Relaxed structures: WCuAl4

In WCuAl4, one Cu atom in 6 was replaced by Li, Fe or Ni. All runs used one cell of 36 atoms, in which the atoms and the lattice relaxed.

WCuAl4 (Cmme), relaxed in PBEsol:
{"group": "Cmme", "cell": {"a": 5.239, "b": 8.778, "c": 8.583}, "sites": [["Al", "4g", 0, 0.25, 0.075], ["Al", "4g", 0, 0.25, 0.447], ["Al", "8m", 0, 0.0718, 0.7414], ["Cu", "4b", 0.25, 0, 0.5], ["W", "4a", 0.25, 0, 0]]}

Li substituting for Cu in WCuAl4 (Cmme), 1 in 6, relaxed in PBEsol:
{"group": "C222", "cell": {"a": 8.784, "b": 15.789, "c": 8.599}, "sites": [["Al", "4k", 0.25, 0.25, 0.5532], ["Al", "4k", 0.25, 0.25, 0.9232], ["Al", "8l", 0.0639, 0.4161, 0.741], ["Al", "8l", 0.0717, 0.0859, 0.7441], ["Al", "8l", 0.0748, 0.2496, 0.2585], ["Al", "8l", 0.248, 0.4157, 0.4509], ["Al", "8l", 0.2494, 0.0833, 0.0717], ["Cu", "2c", 0, 0.5, 0.5], ["Cu", "4h", 0, 0.1649, 0.5], ["Cu", "4h", 0, 0.332, 0.5], ["Li", "2d", 0, 0, 0.5], ["W", "2a", 0, 0, 0], ["W", "2b", 0, 0.5, 0], ["W", "4g", 0, 0.1674, 0], ["W", "4g", 0, 0.3333, 0]]}

Fe substituting for Cu in WCuAl4 (Cmme), 1 in 6, relaxed in PBEsol:
{"group": "C222", "cell": {"a": 8.804, "b": 15.928, "c": 8.654}, "sites": [["Al", "4k", 0.25, 0.25, 0.5404], ["Al", "4k", 0.25, 0.25, 0.9296], ["Al", "8l", 0.0367, 0.0826, 0.7373], ["Al", "8l", 0.0422, 0.4157, 0.7416], ["Al", "8l", 0.0717, 0.2511, 0.2567], ["Al", "8l", 0.2406, 0.0823, 0.47], ["Al", "8l", 0.2498, 0.4157, 0.0472], ["Cu", "2c", 0, 0.5, 0.5], ["Cu", "4h", 0, 0.1717, 0.5], ["Cu", "4h", 0, 0.3353, 0.5], ["Fe", "2d", 0, 0, 0.5], ["W", "2a", 0, 0, 0], ["W", "2b", 0, 0.5, 0], ["W", "4g", 0, 0.1668, 0], ["W", "4g", 0, 0.3327, 0]]}

Ni substituting for Cu in WCuAl4 (Cmme), 1 in 6, relaxed in PBEsol:
{"group": "C222", "cell": {"a": 8.756, "b": 15.792, "c": 8.599}, "sites": [["Al", "4k", 0.25, 0.25, 0.5472], ["Al", "4k", 0.25, 0.25, 0.926], ["Al", "8l", 0.0581, 0.0827, 0.7384], ["Al", "8l", 0.0646, 0.4164, 0.7418], ["Al", "8l", 0.0722, 0.2506, 0.2579], ["Al", "8l", 0.2449, 0.0824, 0.455], ["Al", "8l", 0.2497, 0.4163, 0.0678], ["Cu", "2c", 0, 0.5, 0.5], ["Cu", "4h", 0, 0.1691, 0.5], ["Cu", "4h", 0, 0.3347, 0.5], ["Ni", "2d", 0, 0, 0.5], ["W", "2a", 0, 0, 0], ["W", "2b", 0, 0.5, 0], ["W", "4g", 0, 0.1666, 0], ["W", "4g", 0, 0.333, 0]]}
